Relaxed structures: VSe2

In a sheet of VSe2, every Se atom was replaced by S or Te. Each began in the structure of VSe2, and the atoms and the in-plane lattice relaxed within its symmetry.

A sheet of VSe2, relaxed in PBEsol (GPAW):
3
Lattice="3.2627 0 0 -1.6314 2.8256 0 0 0 16.1437" pbc="T T F"
Se 1.631 0.942 6.487
V 0 0 8.072
Se 0 1.884 9.657

A sheet of VS2, spin-polarized, relaxed in PBEsol (GPAW):
3
Lattice="3.1265 0 0 -1.5632 2.7076 0 0 0 15.9893" pbc="T T F"
S 1.563 0.903 6.52
V 0 0 7.995
S 0 1.805 9.47

A sheet of VTe2, spin-polarized, relaxed in PBEsol (GPAW) (doubtful):
3
Lattice="3.4921 0 0 -1.7461 3.0243 0 0 0 16.4657" pbc="T T F"
Te 1.746 1.008 6.489
V 0 0 8.233
Te 0 2.016 9.976

A sheet of VS2, held on the lattice of VSe2, spin-polarized, relaxed in PBEsol (GPAW):
3
Lattice="3.2627 0 0 -1.6314 2.8256 0 0 0 16.1437" pbc="T T F"
S 1.631 0.942 6.648
V 0 0 8.072
S 0 1.884 9.496
